Relaxed structures: Hf3ZrS7Te

One point defect at a time was put into Hf3ZrS7Te: Zr-on-Hf antisite (next to 4 S); S interstitial; H interstitial. The perfect cell has 24 atoms. Its lattice was held, and the atoms relaxed.

Hf3ZrS7Te (Pm), relaxed in r2SCAN+D3(BJ):
{"group": "Pm", "cell": {"a": 6.368, "b": 3.677, "c": 12.17, "beta": 90.15}, "sites": [["Hf", "1a", 0.0016, 0, 0.4929], ["Hf", "1a", 0.0046, 0, 0.0164], ["Hf", "1b", 0.4929, 0.5, 0.0144], ["S", "1a", 0.3305, 0, 0.3746], ["S", "1a", 0.3322, 0, 0.8977], ["S", "1a", 0.6686, 0, 0.1274], ["S", "1a", 0.6702, 0, 0.6096], ["S", "1b", 0.1632, 0.5, 0.1304], ["S", "1b", 0.1669, 0.5, 0.6102], ["S", "1b", 0.8375, 0.5, 0.3759], ["Te", "1b", 0.8304, 0.5, 0.8587], ["Zr", "1b", 0.5012, 0.5, 0.4919]]}

Hf3ZrS7Te (Pm), relaxed in rVV10:
{"group": "Pm", "cell": {"a": 6.429, "b": 3.708, "c": 12.127, "beta": 90.07}, "sites": [["Hf", "1a", 0.0016, 0, 0.4927], ["Hf", "1a", 0.005, 0, 0.0174], ["Hf", "1b", 0.4931, 0.5, 0.0144], ["S", "1a", 0.3309, 0, 0.3724], ["S", "1a", 0.3324, 0, 0.8956], ["S", "1a", 0.6685, 0, 0.1295], ["S", "1a", 0.6693, 0, 0.6116], ["S", "1b", 0.1634, 0.5, 0.133], ["S", "1b", 0.1668, 0.5, 0.6123], ["S", "1b", 0.837, 0.5, 0.3737], ["Te", "1b", 0.8311, 0.5, 0.8554], ["Zr", "1b", 0.5009, 0.5, 0.4918]]}

A neutral Zr-on-Hf antisite (next to 4 S) in Hf3ZrS7Te (Pm), 24-atom cell, relaxed in r2SCAN+D3(BJ):
24
Lattice="0 -7.3535 0 6.3678 -3.6768 -0.0084 -0.0158 3.6768 12.1695" pbc="T T T"
S 4.251 -7.354 1.248
S 4.234 -3.677 1.247
Te 1.078 -5.51 1.726
Te 1.078 -1.843 1.726
S 5.3 -5.515 4.736
S 2.095 -3.677 4.749
S 5.3 -1.838 4.736
S 2.095 0 4.747
Hf 6.35 -7.354 6.163
Zr 3.169 -5.515 6.179
Hf 6.35 -3.677 6.161
Zr 3.169 -1.838 6.179
S 4.254 -7.354 7.605
S 1.026 -5.516 7.594
S 4.254 -3.677 7.604
S 1.026 -1.838 7.594
S 5.3 -5.494 10.566
S 2.12 -3.677 10.607
S 5.3 -1.859 10.566
S 2.095 0 10.621
Zr 6.334 -7.354 11.952
Hf 3.217 -5.517 11.994
Hf 6.316 -3.677 11.961
Hf 3.217 -1.837 11.994

A neutral Zr-on-Hf antisite (next to 4 S) in Hf3ZrS7Te (Pm), 24-atom cell, relaxed in rVV10:
24
Lattice="0 -7.4164 0 6.429 -3.7082 -0.0037 -0.0071 3.7082 12.1265" pbc="T T T"
S 4.291 -7.416 1.274
S 4.275 -3.708 1.273
Te 1.084 -5.558 1.761
Te 1.084 -1.858 1.761
S 5.355 -5.563 4.696
S 2.125 -3.708 4.708
S 5.355 -1.854 4.696
S 2.125 0 4.706
Hf 6.416 -7.416 6.148
Hf 6.417 -3.708 6.146
Zr 3.206 -5.562 6.158
Zr 3.206 -1.854 6.158
S 4.298 -7.416 7.606
S 1.044 -5.563 7.592
S 4.299 -3.708 7.605
S 1.044 -1.854 7.592
S 5.359 -5.544 10.503
S 2.145 -3.708 10.548
S 5.359 -1.873 10.503
S 2.123 0 10.561
Zr 6.401 -7.416 11.905
Hf 6.382 -3.708 11.911
Hf 3.256 -5.564 11.954
Hf 3.256 -1.852 11.954

A neutral S interstitial in Hf3ZrS7Te (Pm), 24-atom cell, relaxed in r2SCAN+D3(BJ):
25
Lattice="0 -7.3535 0 6.3678 -3.6768 -0.0084 -0.0158 3.6768 12.1695" pbc="T T T"
S 4.241 -7.394 1.203
S 4.241 -3.731 1.203
Te 1.1 -5.563 1.702
Te 1.076 -1.886 1.725
S 5.195 -8.209 4.36
S 5.195 -2.916 4.36
S 5.329 -5.563 4.942
S 2.087 -3.806 4.866
S 2.087 0.034 4.866
Zr 3.42 -1.886 5.927
Zr 3.21 -5.563 6.384
Hf 0.108 -3.612 6.409
Hf 0.108 -0.159 6.409
S 4.283 -7.487 7.674
S 0.999 -5.563 7.709
S 4.283 -3.638 7.674
S 1.256 -1.886 7.694
S 5.319 -5.563 10.57
S 2.088 -3.732 10.602
S 5.327 -1.886 10.569
S 2.088 -0.04 10.602
Hf 3.21 -5.563 11.976
Hf 6.323 -3.724 11.961
Hf 3.212 -1.886 11.951
Hf 6.323 -0.047 11.961

A neutral S interstitial in Hf3ZrS7Te (Pm), 24-atom cell, relaxed in rVV10:
25
Lattice="0 -7.4164 0 6.429 -3.7082 -0.0037 -0.0071 3.7082 12.1265" pbc="T T T"
S 4.286 -7.457 1.226
S 4.286 -3.764 1.226
Te 1.121 -5.61 1.739
Te 1.089 -1.902 1.766
S 5.239 -8.274 4.319
S 5.239 -2.947 4.319
S 2.108 -3.837 4.826
S 2.108 0.033 4.826
S 5.382 -5.61 4.902
Zr 3.453 -1.902 5.907
Zr 3.246 -5.61 6.361
Hf 0.112 -3.644 6.393
Hf 0.112 -0.16 6.393
S 4.322 -7.548 7.674
S 1.016 -5.61 7.706
S 4.322 -3.672 7.674
S 1.265 -1.902 7.7
S 5.383 -5.61 10.509
S 2.121 -3.765 10.543
S 5.392 -1.902 10.508
S 2.121 -0.039 10.543
Hf 3.254 -5.61 11.938
Hf 6.395 -3.757 11.916
Hf 3.256 -1.902 11.908
Hf 6.395 -0.047 11.916

A neutral H interstitial in Hf3ZrS7Te (Pm), 24-atom cell, relaxed in r2SCAN+D3(BJ):
25
Lattice="0 -7.3535 0 6.3678 -3.6768 -0.0084 -0.0158 3.6768 12.1695" pbc="T T T"
S 4.242 -7.427 1.231
S 4.277 -3.75 1.261
H 0.889 -0.074 1.611
Te 1.103 -5.443 1.768
Te 1.103 -2.058 1.768
S 5.301 -5.59 4.743
S 5.301 -1.91 4.743
S 2.092 -0.074 4.743
S 2.097 -3.75 4.762
Hf 6.35 -7.427 6.178
Zr 3.171 -5.59 6.194
Hf 6.35 -3.75 6.17
Zr 3.171 -1.911 6.194
S 4.255 -7.427 7.62
S 1.027 -5.591 7.607
S 4.257 -3.75 7.619
S 1.027 -1.91 7.607
S 5.322 -5.617 10.541
S 5.322 -1.883 10.541
S 2.108 -0.074 10.608
S 2.098 -3.75 10.658
Hf 6.311 -3.75 11.905
Hf 3.253 -5.593 11.97
Hf 3.253 -1.907 11.97
Hf 6.32 -0.074 11.998

A neutral H interstitial in Hf3ZrS7Te (Pm), 24-atom cell, relaxed in rVV10:
25
Lattice="0 -7.4164 0 6.429 -3.7082 -0.0037 -0.0071 3.7082 12.1265" pbc="T T T"
S 4.278 -7.491 1.253
S 4.316 -3.782 1.284
H 0.883 -0.074 1.613
Te 1.11 -5.481 1.8
Te 1.11 -2.083 1.8
S 5.357 -5.639 4.706
S 2.13 -3.782 4.727
S 5.357 -1.926 4.706
S 2.125 -0.074 4.705
Hf 6.419 -7.491 6.165
Zr 3.21 -5.638 6.177
Hf 6.419 -3.782 6.154
Zr 3.21 -1.927 6.177
S 4.302 -7.491 7.623
S 1.047 -5.639 7.606
S 4.305 -3.782 7.622
S 1.047 -1.926 7.606
S 5.378 -5.665 10.475
S 5.378 -1.9 10.475
S 2.136 -0.074 10.543
S 2.124 -3.782 10.595
Hf 3.292 -5.638 11.926
Hf 6.384 -3.782 11.854
Hf 3.292 -1.926 11.926
Hf 6.382 -0.074 11.951
